Relaxed structures: Hg3SeTe2

Hydrostatic pressure was applied to Hg3SeTe2. The atoms and the lattice relaxed at each pressure.

Hg3SeTe2 (I-4m2), relaxed in PBEsol+D3(BJ) (VASP):
{"group": "I-4m2", "cell": {"a": 4.486, "c": 18.807}, "sites": [["Hg", "2b", 0, 0, 0.5], ["Hg", "4e", 0, 0, 0.1738], ["Se", "2d", 0, 0.5, 0.75], ["Te", "4f", 0, 0.5, 0.0871]]}

Hg3SeTe2 (I-4m2), at 2 GPa, relaxed in PBEsol (Quantum ESPRESSO):
{"group": "I-4m2", "cell": {"a": 4.484, "c": 18.788}, "sites": [["Hg", "2b", 0, 0, 0.5], ["Hg", "4e", 0, 0, 0.1744], ["Se", "2d", 0, 0.5, 0.75], ["Te", "4f", 0, 0.5, 0.0872]]}

Hg3SeTe2 (I-4m2), at 2 GPa, relaxed in r2SCAN (VASP):
{"group": "I-4m2", "cell": {"a": 4.517, "c": 18.923}, "sites": [["Hg", "2b", 0, 0, 0.5], ["Hg", "4e", 0, 0, 0.1738], ["Se", "2d", 0, 0.5, 0.75], ["Te", "4f", 0, 0.5, 0.0871]]}

Hg3SeTe2 (I-4m2), at 4 GPa, relaxed in PBEsol (Quantum ESPRESSO):
{"group": "I-4m2", "cell": {"a": 4.441, "c": 18.523}, "sites": [["Hg", "2b", 0, 0, 0.5], ["Hg", "4e", 0, 0, 0.1747], ["Se", "2d", 0, 0.5, 0.75], ["Te", "4f", 0, 0.5, 0.0873]]}

Hg3SeTe2 (I-4m2), at 4 GPa, relaxed in r2SCAN (VASP):
{"group": "I-4m2", "cell": {"a": 4.471, "c": 18.655}, "sites": [["Hg", "2b", 0, 0, 0.5], ["Hg", "4e", 0, 0, 0.174], ["Se", "2d", 0, 0.5, 0.75], ["Te", "4f", 0, 0.5, 0.0872]]}

Hg3SeTe2 (I-4m2), at 6 GPa, relaxed in PBEsol (Quantum ESPRESSO):
{"group": "I-4m2", "cell": {"a": 4.41, "c": 18.243}, "sites": [["Hg", "2b", 0, 0, 0.5], ["Hg", "4e", 0, 0, 0.1749], ["Se", "2d", 0, 0.5, 0.75], ["Te", "4f", 0, 0.5, 0.0874]]}

Hg3SeTe2 (I-4m2), at 6 GPa, relaxed in PBEsol+D3(BJ) (VASP):
{"group": "I-4m2", "cell": {"a": 4.384, "c": 17.92}, "sites": [["Hg", "2b", 0, 0, 0.5], ["Hg", "4e", 0, 0, 0.1744], ["Se", "2d", 0, 0.5, 0.75], ["Te", "4f", 0, 0.5, 0.0873]]}

Hg3SeTe2 (I-4m2), at 6 GPa, relaxed in r2SCAN (VASP):
{"group": "I-4m2", "cell": {"a": 4.437, "c": 18.375}, "sites": [["Hg", "2b", 0, 0, 0.5], ["Hg", "4e", 0, 0, 0.1742], ["Se", "2d", 0, 0.5, 0.75], ["Te", "4f", 0, 0.5, 0.0873]]}
